Relaxed structures: KLaNBr

Biaxial strain was applied to KLaNBr in the (11-20) plane. Positive strain is tensile. Indices refer to the conventional cell of the ordered crystal (R3m). The atoms and the rest of the lattice relaxed, so that the only stress is the imposed one.

KLaNBr (R3m), relaxed in AM05 (SIESTA):
{"group": "R3m", "cell": {"a": 3.92, "c": 22.825}, "sites": [["Br", "3a", 0, 0, 0.7433], ["K", "3a", 0, 0, 0.5121], ["La", "3a", 0, 0, 0.9743], ["N", "3a", 0, 0, 0.2703]]}

KLaNBr (R3m), -0.8% biaxial strain in the (11-20) plane, relaxed in PBEsol (Quantum ESPRESSO):
{"group": "Cm", "cell": {"a": 6.688, "b": 3.917, "c": 7.781, "beta": 106.65}, "sites": [["Br", "2a", 0.2434, 0.5, 0.2314], ["K", "2a", 0.009, 0.5, 0.5355], ["La", "2a", 0.4753, 0.5, 0.9227], ["N", "2a", 0.2722, 0, 0.8104]]}

KLaNBr (R3m), -0.8% biaxial strain in the (11-20) plane, relaxed in AM05 (SIESTA):
{"group": "Cm", "cell": {"a": 6.735, "b": 3.944, "c": 7.874, "beta": 106.57}, "sites": [["Br", "2a", 0.2432, 0.5, 0.2307], ["K", "2a", 0.0094, 0.5, 0.5361], ["La", "2a", 0.4756, 0.5, 0.9229], ["N", "2a", 0.2719, 0, 0.8102]]}

KLaNBr (R3m), +0.8% biaxial strain in the (11-20) plane, relaxed in PBEsol (Quantum ESPRESSO):
{"group": "Cm", "cell": {"a": 6.796, "b": 3.869, "c": 7.907, "beta": 106.65}, "sites": [["Br", "2a", 0.2438, 0.5, 0.2301], ["K", "2a", 0.0148, 0.5, 0.5355], ["La", "2a", 0.473, 0.5, 0.9226], ["N", "2a", 0.2685, 0, 0.8118]]}

KLaNBr (R3m), +0.8% biaxial strain in the (11-20) plane, relaxed in AM05 (SIESTA):
{"group": "Cm", "cell": {"a": 6.844, "b": 3.899, "c": 8.001, "beta": 106.57}, "sites": [["Br", "2a", 0.2435, 0.5, 0.2293], ["K", "2a", 0.0149, 0.5, 0.5365], ["La", "2a", 0.4729, 0.5, 0.9227], ["N", "2a", 0.2686, 0, 0.8115]]}

KLaNBr (R3m), +1.6% biaxial strain in the (11-20) plane, relaxed in PBEsol (Quantum ESPRESSO):
{"group": "Cm", "cell": {"a": 6.85, "b": 3.848, "c": 7.969, "beta": 106.65}, "sites": [["Br", "2a", 0.244, 0.5, 0.2294], ["K", "2a", 0.0178, 0.5, 0.5355], ["La", "2a", 0.4716, 0.5, 0.9225], ["N", "2a", 0.2666, 0, 0.8126]]}

KLaNBr (R3m), +1.6% biaxial strain in the (11-20) plane, relaxed in AM05 (SIESTA):
{"group": "Cm", "cell": {"a": 6.898, "b": 3.878, "c": 8.065, "beta": 106.57}, "sites": [["Br", "2a", 0.2437, 0.5, 0.2287], ["K", "2a", 0.0178, 0.5, 0.5364], ["La", "2a", 0.4715, 0.5, 0.9226], ["N", "2a", 0.267, 0, 0.8123]]}

KLaNBr (R3m), +1.6% biaxial strain in the (11-20) plane, other dimensions held, relaxed in PBEsol (Quantum ESPRESSO):
{"group": "Cm", "cell": {"a": 6.85, "b": 3.893, "c": 7.969, "beta": 106.65}, "sites": [["Br", "2a", 0.2434, 0.5, 0.2287], ["K", "2a", 0.0153, 0.5, 0.5351], ["La", "2a", 0.4725, 0.5, 0.9223], ["N", "2a", 0.2689, 0, 0.8139]]}

KLaNBr (R3m), +1.6% biaxial strain in the (11-20) plane, other dimensions held, relaxed in AM05 (SIESTA):
{"group": "Cm", "cell": {"a": 6.898, "b": 3.92, "c": 8.065, "beta": 106.57}, "sites": [["Br", "2a", 0.2432, 0.5, 0.2282], ["K", "2a", 0.0155, 0.5, 0.536], ["La", "2a", 0.4724, 0.5, 0.9224], ["N", "2a", 0.2689, 0, 0.8134]]}
